Relaxed structures: Sc3SiSe2

The amount of S in Sc3SiSe2 was varied, by putting it in place of one Se atom in cells of 30 and 12 atoms. In each cell the atoms and the lattice relaxed.

Sc3SiSe2 (Immm), relaxed in PBEsol:
{"group": "Immm", "cell": {"a": 3.811, "b": 5.382, "c": 11.539}, "sites": [["Sc", "2a", 0, 0, 0], ["Sc", "4i", 0, 0, 0.3416], ["Se", "4j", 0, 0.5, 0.331], ["Si", "2d", 0, 0.5, 0]]}

Sc3SiSe2 (Immm), relaxed in r2SCAN+D3(BJ)-ATM:
{"group": "Immm", "cell": {"a": 3.841, "b": 5.42, "c": 11.649}, "sites": [["Sc", "2a", 0, 0, 0], ["Sc", "4i", 0, 0, 0.3436], ["Se", "4j", 0, 0.5, 0.3307], ["Si", "2d", 0, 0.5, 0]]}

Sc3SiSe2 (Immm), relaxed in HSE06:
{"group": "Immm", "cell": {"a": 3.851, "b": 5.428, "c": 11.669}, "sites": [["Sc", "2a", 0, 0, 0], ["Sc", "4i", 0, 0, 0.3442], ["Se", "4j", 0, 0.5, 0.3303], ["Si", "2d", 0, 0.5, 0]]}

S substituting for Se in Sc3SiSe2 (Immm), 10% S, relaxed in r2SCAN:
30
Lattice="5.772 -2.7152 5.8344 -5.772 2.7152 5.8344 -7.6971 -5.433 0" pbc="T T T"
Sc -1.942 -2.784 1.823
Sc -5.771 -2.707 1.822
Se -5.771 -5.429 1.975
Se -1.925 -0.023 1.976
Se -7.697 -2.717 3.859
Se -3.861 -2.717 3.87
Se -0.006 -2.718 3.854
Sc -7.696 -5.431 4.012
Sc -3.812 -5.429 3.97
Sc -3.848 -0.001 4.015
Si -5.758 -5.431 5.821
Si -1.925 -5.432 5.83
Sc -1.924 -2.713 5.834
Sc 1.924 -2.716 5.835
Si -5.777 -0.006 5.841
Si -1.919 0.005 5.841
Sc -5.772 2.712 5.834
Sc -9.578 -2.716 5.879
Sc -5.815 -2.719 5.879
Sc -7.68 -5.365 7.658
Sc -3.851 -5.442 7.656
Sc -3.848 -0.001 7.661
S -7.697 -2.717 7.802
Se -3.851 -2.72 7.81
Se 0.001 -2.693 7.81
Se -5.761 -5.433 9.704
Se -1.918 0.001 9.689
Sc -5.809 -2.72 9.804
Sc -1.926 -2.718 9.847
Si -3.864 -2.718 11.656

S substituting for Se in Sc3SiSe2 (Immm), 10% S, relaxed in PBEsol:
30
Lattice="5.6934 -2.682 5.7519 -5.6934 2.682 5.7519 -7.5956 -5.3733 0" pbc="T T T"
Sc -1.922 -2.757 1.824
Sc -5.696 -2.676 1.823
Se -5.697 -5.367 1.943
Se -1.9 -0.028 1.945
Se -7.594 -2.689 3.809
Se -3.815 -2.686 3.823
Se -0.008 -2.685 3.802
Sc -7.593 -5.371 3.929
Sc -3.757 -5.369 3.879
Sc -3.796 -0.002 3.934
Si -5.677 -5.372 5.736
Si -1.901 -5.37 5.746
Sc -9.447 -2.688 5.8
Sc -5.741 -2.689 5.8
Sc -1.899 -2.683 5.751
Sc 1.897 -2.684 5.751
Si -5.701 -0.007 5.76
Si -1.891 0.003 5.76
Sc -5.694 2.679 5.751
Sc -3.799 -5.383 7.575
Sc -7.573 -5.302 7.576
Sc -3.796 -0.002 7.579
S -7.594 -2.689 7.691
Se -3.798 -2.692 7.695
Se 0.001 -2.658 7.697
Se -5.68 -5.373 9.575
Sc -5.738 -2.69 9.631
Se -1.891 -0.001 9.554
Sc -1.902 -2.688 9.681
Si -3.818 -2.687 11.488

S substituting for Se in Sc3SiSe2 (Immm), 10% S, relaxed in r2SCAN+D3(BJ)-ATM:
30
Lattice="5.7429 -2.7032 5.805 -5.7429 2.7032 5.805 -7.6587 -5.4097 0" pbc="T T T"
Sc -1.933 -2.772 1.819
Sc -5.742 -2.695 1.818
Se -5.742 -5.405 1.965
Se -1.916 -0.024 1.966
Se -7.658 -2.705 3.84
Se -0.007 -2.706 3.834
Sc -3.792 -5.406 3.944
Se -3.842 -2.705 3.851
Sc -7.657 -5.408 3.987
Sc -3.829 -0.001 3.99
Si -5.728 -5.408 5.791
Si -1.915 -5.409 5.8
Sc -9.53 -2.704 5.849
Sc -5.786 -2.707 5.849
Sc -1.915 -2.701 5.805
Sc 1.914 -2.704 5.805
Si -5.749 -0.006 5.811
Si -1.909 0.004 5.811
Sc -5.743 2.7 5.805
Sc -3.831 -5.419 7.623
Sc -7.641 -5.342 7.624
Sc -3.829 -0.001 7.627
S -7.658 -2.705 7.764
Se -3.831 -2.709 7.77
Se 0.001 -2.681 7.771
Se -1.908 0.001 9.639
Se -5.731 -5.409 9.656
Sc -5.781 -2.708 9.749
Sc -1.917 -2.706 9.792
Si -3.845 -2.706 11.596

S substituting for Se in Sc3SiSe2 (Immm), 10% S, relaxed in HSE06:
30
Lattice="5.7578 -2.7067 5.8148 -5.7578 2.7067 5.8148 -7.6784 -5.4163 0" pbc="T T T"
Sc -1.938 -2.778 1.814
Sc -5.756 -2.698 1.814
Se -5.757 -5.412 1.973
Se -1.92 -0.025 1.974
Se -7.678 -2.709 3.842
Se -0.007 -2.709 3.837
Se -3.852 -2.708 3.853
Sc -7.677 -5.414 4.001
Sc -3.802 -5.412 3.958
Sc -3.839 -0.001 4.004
Si -5.743 -5.415 5.8
Si -1.92 -5.415 5.811
Sc -1.92 -2.705 5.814
Sc 1.919 -2.707 5.816
Si -5.763 -0.006 5.821
Si -1.914 0.005 5.821
Sc -5.758 2.703 5.814
Sc -9.555 -2.707 5.86
Sc -5.801 -2.711 5.86
Sc -3.842 -5.426 7.629
Sc -7.66 -5.346 7.629
Sc -3.839 -0.001 7.633
S -7.678 -2.709 7.78
Se -3.841 -2.712 7.788
Se 0.001 -2.683 7.789
Se -5.746 -5.416 9.668
Se -1.913 0.001 9.652
Sc -5.797 -2.712 9.773
Sc -1.921 -2.71 9.816
Si -3.856 -2.709 11.615

S substituting for Se in Sc3SiSe2 (Immm), 25% S, relaxed in r2SCAN:
12
Lattice="-3.8321 -5.4097 0 -3.8329 5.4102 0 -1.9164 2.7051 -5.8005" pbc="T T T"
Si -5.749 0 -5.797
Sc -9.546 2.703 -5.757
Sc -5.785 2.708 -5.757
Sc -3.819 -0.055 -3.983
Sc -7.679 0.055 -3.983
S -7.665 2.705 -3.846
Se -3.833 2.705 -3.837
Se -5.749 0 -1.968
Sc -5.715 -2.707 -1.854
Se -1.916 0 -1.942
Sc -5.782 2.708 -1.854
Si -3.833 2.705 -0.023

S substituting for Se in Sc3SiSe2 (Immm), 25% S, relaxed in PBEsol:
12
Lattice="-3.783 -5.3478 0 -3.7825 5.3474 0 -1.8913 2.6737 -5.7179" pbc="T T T"
Si -5.674 0 -5.712
Sc -9.416 2.671 -5.672
Sc -5.715 2.676 -5.672
Sc -3.766 -0.056 -3.901
Sc -7.582 0.056 -3.901
S -7.565 2.673 -3.792
Se -3.783 2.674 -3.788
Sc -5.635 -2.677 -1.859
Se -5.674 0 -1.938
Se -1.891 0 -1.901
Sc -5.713 2.676 -1.859
Si -3.783 2.674 -0.029

S substituting for Se in Sc3SiSe2 (Immm), 25% S, relaxed in r2SCAN+D3(BJ)-ATM:
12
Lattice="-3.8136 -5.3863 0 -3.8145 5.387 0 -1.9073 2.6935 -5.7722" pbc="T T T"
Si -5.721 0 -5.768
Sc -9.499 2.692 -5.729
Sc -5.757 2.696 -5.729
Sc -3.8 -0.054 -3.959
Sc -7.642 0.055 -3.959
S -7.628 2.694 -3.826
Se -3.814 2.694 -3.819
Se -5.721 0 -1.959
Sc -5.687 -2.696 -1.85
Se -1.907 0 -1.931
Sc -5.756 2.697 -1.85
Si -3.814 2.694 -0.024

S substituting for Se in Sc3SiSe2 (Immm), 25% S, relaxed in HSE06:
12
Lattice="-3.8229 -5.3929 0 -3.8249 5.3943 0 -1.9125 2.6972 -5.7804" pbc="T T T"
Si -5.736 0.001 -5.775
Sc -9.524 2.696 -5.737
Sc -5.772 2.701 -5.737
Sc -3.809 -0.055 -3.971
Sc -7.663 0.057 -3.971
S -7.648 2.698 -3.828
Se -3.824 2.698 -3.82
Se -5.736 0.001 -1.966
Se -1.912 0 -1.938
Sc -5.701 -2.698 -1.847
Sc -5.771 2.701 -1.847
Si -3.824 2.698 -0.025
